Relaxed structures: ScBiFe2O6

One point defect at a time was put into ScBiFe2O6: O vacancy (next to 1 Fe); O vacancy (next to 2 Fe and 1 Sc); Sc-on-Fe antisite. The perfect cell has 30 atoms. Its lattice was held, and the atoms relaxed.

ScBiFe2O6 (Amm2), spin-polarized, not the ground state, relaxed in HSE06:
{"group": "Amm2", "cell": {"a": 6.686, "b": 5.93, "c": 8.318}, "sites": [["Bi", "2a", 0, 0, 0.3858], ["Fe", "4c", 0.2571, 0, 0.0033], ["O", "2a", 0, 0, 0.1227], ["O", "2b", 0.5, 0, 0.1222], ["O", "8f", 0.2719, 0.236, 0.3876], ["Sc", "2b", 0.5, 0, 0.3579]]}

ScBiFe2O6 (Amm2), spin-polarized, not the ground state, relaxed in PBEsol:
{"group": "Amm2", "cell": {"a": 6.669, "b": 5.898, "c": 8.362}, "sites": [["Bi", "2b", 0.5, 0, 0.3846], ["Fe", "4c", 0.2434, 0, 0.0045], ["O", "2a", 0, 0, 0.1226], ["O", "2b", 0.5, 0, 0.1222], ["O", "8f", 0.2272, 0.2372, 0.3878], ["Sc", "2a", 0, 0, 0.3562]]}

ScBiFe2O6 (Amm2), spin-polarized, not the ground state, relaxed in r2SCAN:
{"group": "Amm2", "cell": {"a": 6.71, "b": 5.947, "c": 8.1}, "sites": [["Bi", "2a", 0, 0, 0.3969], ["Fe", "4c", 0.2548, 0, 0.0029], ["O", "2a", 0, 0, 0.1258], ["O", "2b", 0.5, 0, 0.1196], ["O", "8f", 0.2703, 0.2359, 0.3843], ["Sc", "2b", 0.5, 0, 0.3603]]}

A neutral O vacancy (next to 1 Fe) in ScBiFe2O6 (Amm2), 30-atom cell, spin-polarized, not the ground state, relaxed in HSE06:
29
Lattice="-8.3151 0 -0.2028 -4.3206 -2.965 6.583 -0.163 5.9299 6.6844" pbc="T T T"
O -7.319 0.032 1.316
Bi -5.151 0.123 1.292
Fe -8.366 -0.007 2.999
O -5.076 -1.311 3.11
O -0.977 1.569 3.267
O -7.325 0.008 4.586
O -3.314 2.895 4.637
Sc -1.405 2.914 4.799
Sc -5.427 -0.396 4.892
O -9.349 -1.496 6.106
O -5.047 1.123 6.068
O -9.411 1.536 6.116
Fe -8.351 0.058 6.205
Fe -4.38 2.922 6.294
O -1.112 4.286 6.345
O -5.466 -1.619 6.423
O -5.204 4.725 6.405
O -7.355 0.131 7.88
Bi -9.598 2.907 7.963
Bi -5.186 0.031 8.062
O -3.4 2.899 8.163
Fe -8.275 0.437 9.562
Fe -4.387 2.959 9.793
O -9.501 4.371 9.765
O -5.382 1.408 9.872
O -9.705 1.585 9.85
Sc -9.843 3.023 11.286
O -11.822 3.1 11.301
Fe -4.487 2.854 13.106

A neutral O vacancy (next to 1 Fe) in ScBiFe2O6 (Amm2), 30-atom cell, spin-polarized, not the ground state, relaxed in PBEsol:
29
Lattice="-8.3597 0 -0.2039 -4.3424 -2.949 6.5649 -0.1626 5.8981 6.6669" pbc="T T T"
O -7.385 0.039 1.322
Bi -5.219 0.172 1.31
Fe -8.446 -0.028 2.977
O -4.954 -1.185 3.13
O -0.994 1.582 3.249
O -7.367 -0.006 4.546
O -3.333 2.886 4.688
Sc -1.378 2.931 4.787
Sc -5.468 -0.285 4.863
O -9.367 -1.524 6.025
O -9.422 1.513 6.05
O -5.204 1.301 6.064
Fe -8.374 0.024 6.177
Fe -4.372 2.941 6.302
O -5.433 -1.52 6.374
O -1.145 4.261 6.367
O -5.224 4.627 6.394
O -7.42 0.097 7.909
Bi -9.652 2.847 7.915
O -3.463 2.817 8.039
Bi -5.219 0.061 8.082
Fe -8.325 0.332 9.555
O -9.547 4.286 9.719
O -9.716 1.453 9.839
Fe -4.394 2.981 9.764
O -5.416 1.427 9.881
Sc -9.923 2.952 11.242
O -11.877 2.994 11.273
Fe -4.52 2.861 13.073

A neutral O vacancy (next to 1 Fe) in ScBiFe2O6 (Amm2), 30-atom cell, spin-polarized, not the ground state, relaxed in r2SCAN:
29
Lattice="-8.0978 0 -0.1975 -4.2125 -2.9733 6.6093 -0.1636 5.9466 6.708" pbc="T T T"
O -7.072 0.122 1.341
Bi -4.904 0.067 1.282
Fe -8.101 -0.024 3.013
O -5.024 -1.287 3.089
O -1 1.536 3.27
O -7.092 0.053 4.619
O -3.253 2.996 4.701
Sc -1.311 2.911 4.82
Sc -5.212 -0.439 4.928
O -9.049 -1.549 6.09
O -4.9 1.167 6.098
O -9.204 1.495 6.131
Fe -8.104 0.031 6.247
Fe -4.279 2.921 6.317
O -1.017 4.259 6.386
O -5.172 4.639 6.382
O -5.428 -1.612 6.504
O -7.182 0.168 7.976
Bi -9.302 2.882 7.967
O -3.355 2.964 8.07
Bi -4.996 -0.004 8.155
Fe -8.139 0.429 9.621
Fe -4.294 2.994 9.799
O -9.217 4.346 9.774
O -5.172 1.352 9.943
O -9.584 1.532 9.89
Sc -9.654 3.034 11.307
O -3.513 3.305 11.572
Fe -4.397 2.901 13.197

A neutral O vacancy (next to 2 Fe and 1 Sc) in ScBiFe2O6 (Amm2), 30-atom cell, spin-polarized, not the ground state, relaxed in HSE06:
{"group": "C2", "cell": {"a": 14.629, "b": 8.318, "c": 8.937, "beta": 114.52}, "sites": [["Bi", "2b", 0, 0.8943, 0.5], ["Bi", "4c", 0.1689, 0.3647, 0.8266], ["Fe", "4c", 0.0836, 0.2778, 0.4075], ["Fe", "4c", 0.097, 0.7549, 0.9052], ["Fe", "4c", 0.2397, 0.2526, 0.2496], ["O", "2b", 0, 0.1654, 0.5], ["O", "4c", 0.0048, 0.4038, 0.2312], ["O", "4c", 0.0156, 0.8409, 0.26], ["O", "4c", 0.1488, 0.3742, 0.0785], ["O", "4c", 0.1545, 0.1361, 0.3256], ["O", "4c", 0.1666, 0.839, 0.1138], ["O", "4c", 0.1709, 0.8647, 0.572], ["O", "4c", 0.1793, 0.3838, 0.5827], ["O", "4c", 0.1852, 0.6203, 0.8406], ["Sc", "2a", 0, 0.4213, 0], ["Sc", "4c", 0.1641, 0.8964, 0.3356]]}

A neutral O vacancy (next to 2 Fe and 1 Sc) in ScBiFe2O6 (Amm2), 30-atom cell, spin-polarized, not the ground state, relaxed in PBEsol:
{"group": "C2", "cell": {"a": 14.584, "b": 8.362, "c": 8.903, "beta": 114.65}, "sites": [["Bi", "2b", 0, 0.8974, 0.5], ["Bi", "4c", 0.1669, 0.3646, 0.8298], ["Fe", "4c", 0.0842, 0.2773, 0.4069], ["Fe", "4c", 0.0967, 0.7502, 0.9055], ["Fe", "4c", 0.2398, 0.254, 0.2481], ["O", "2b", 0, 0.1676, 0.5], ["O", "4c", 0.0046, 0.4051, 0.2319], ["O", "4c", 0.0143, 0.8348, 0.2588], ["O", "4c", 0.148, 0.3782, 0.0804], ["O", "4c", 0.1537, 0.1348, 0.3228], ["O", "4c", 0.164, 0.8344, 0.1106], ["O", "4c", 0.1709, 0.8624, 0.5702], ["O", "4c", 0.1799, 0.3824, 0.5834], ["O", "4c", 0.1865, 0.6211, 0.8455], ["Sc", "2a", 0, 0.44, 0], ["Sc", "4c", 0.1644, 0.8978, 0.334]]}

A neutral O vacancy (next to 2 Fe and 1 Sc) in ScBiFe2O6 (Amm2), 30-atom cell, spin-polarized, not the ground state, relaxed in r2SCAN:
{"group": "C2", "cell": {"a": 14.679, "b": 8.1, "c": 8.966, "beta": 114.55}, "sites": [["Bi", "2b", 0, 0.8742, 0.5], ["Bi", "4c", 0.1674, 0.358, 0.8295], ["Fe", "4c", 0.0825, 0.2715, 0.4079], ["Fe", "4c", 0.094, 0.753, 0.9082], ["Fe", "4c", 0.2406, 0.2591, 0.2475], ["O", "2b", 0, 0.1495, 0.5], ["O", "4c", 0.0041, 0.4023, 0.2318], ["O", "4c", 0.0168, 0.8403, 0.2566], ["O", "4c", 0.1497, 0.3862, 0.0789], ["O", "4c", 0.1567, 0.138, 0.3238], ["O", "4c", 0.1667, 0.8398, 0.112], ["O", "4c", 0.1711, 0.8725, 0.5719], ["O", "4c", 0.177, 0.3811, 0.5838], ["O", "4c", 0.1831, 0.6232, 0.8402], ["Sc", "2a", 0, 0.4375, 0], ["Sc", "4c", 0.1665, 0.894, 0.3366]]}

A neutral Sc-on-Fe antisite in ScBiFe2O6 (Amm2), 30-atom cell, spin-polarized, not the ground state, relaxed in HSE06:
30
Lattice="-8.3151 0 -0.2028 -4.3206 -2.965 6.583 -0.163 5.9299 6.6844" pbc="T T T"
O -7.204 -0.025 1.208
Bi -5.038 -0.003 1.319
Sc -8.211 0.003 3.001
O -5.256 -1.389 3.169
O -5.273 1.372 3.175
O -0.965 1.625 3.284
Sc -5.416 -0.016 4.746
O -3.284 2.955 4.73
O -7.372 -0.018 4.787
Sc -1.322 2.984 4.803
O -9.43 -1.578 6.123
O -9.467 1.552 6.106
O -5.24 1.418 6.223
O -5.236 4.54 6.217
O -5.192 -1.399 6.274
Fe -8.493 0.002 6.284
Fe -4.283 2.97 6.347
O -1.07 4.362 6.347
Bi -9.492 2.937 7.949
O -7.57 -0.022 8.027
Bi -5.376 0.032 8.077
O -3.364 3.004 8.099
Fe -8.618 -0.03 9.707
O -9.576 1.532 9.761
Fe -4.426 2.993 9.776
O -9.455 4.321 9.751
O -5.395 1.438 9.873
O -11.756 2.995 11.191
Sc -9.8 2.96 11.258
Fe -4.405 2.956 13.024

A neutral Sc-on-Fe antisite in ScBiFe2O6 (Amm2), 30-atom cell, spin-polarized, not the ground state, relaxed in PBEsol:
30
Lattice="-8.3597 0 -0.2039 -4.3424 -2.949 6.5649 -0.1626 5.8981 6.6669" pbc="T T T"
O -7.219 -0.064 1.191
Bi -5.043 0 1.313
Sc -8.178 0.008 2.998
O -5.292 -1.377 3.166
O -5.376 1.363 3.17
O -0.898 1.623 3.284
Sc -5.442 -0.021 4.749
O -3.3 2.908 4.69
O -7.394 -0.047 4.816
Sc -1.343 2.972 4.784
O -9.522 -1.557 6.101
O -9.523 1.547 6.078
O -5.252 1.422 6.206
O -5.228 4.52 6.179
O -5.182 -1.396 6.267
Fe -8.563 0 6.268
Fe -4.279 2.957 6.323
O -1.068 4.35 6.315
Bi -9.551 2.937 7.925
O -7.669 -0.072 8.015
Bi -5.466 0.032 8.058
O -3.386 3.026 8.078
Fe -8.711 -0.044 9.685
O -9.646 1.524 9.734
Fe -4.449 2.981 9.74
O -9.458 4.317 9.733
O -5.442 1.451 9.847
O -11.813 2.981 11.145
Sc -9.862 2.958 11.22
Fe -12.753 2.934 12.79

A neutral Sc-on-Fe antisite in ScBiFe2O6 (Amm2), 30-atom cell, spin-polarized, not the ground state, relaxed in r2SCAN:
30
Lattice="-8.0978 0 -0.1975 -4.2125 -2.9733 6.6093 -0.1636 5.9466 6.708" pbc="T T T"
O -6.984 -0.071 1.171
Bi -4.814 -0.006 1.312
Sc -7.883 0.006 3.014
O -5.191 -1.371 3.174
O -5.26 1.369 3.154
O -0.879 1.623 3.303
O -3.236 2.88 4.719
Sc -5.24 -0.001 4.791
Sc -1.281 2.975 4.815
O -7.182 -0.029 4.865
O -9.23 -1.581 6.172
O -9.268 1.565 6.165
O -5.071 4.569 6.226
O -5.062 -1.392 6.31
Fe -8.302 0.006 6.346
O -5.145 1.438 6.276
Fe -4.158 2.976 6.382
O -1.1 4.377 6.356
Bi -9.168 2.973 7.988
O -7.367 -0.064 8.079
Bi -5.165 0.031 8.125
O -3.269 3.037 8.145
Fe -8.459 -0.049 9.726
O -9.357 1.551 9.783
Fe -4.363 3.013 9.797
O -9.175 4.358 9.798
O -5.325 1.451 9.908
O -11.48 3.015 11.217
Sc -9.526 2.991 11.293
Fe -4.308 2.957 13.067
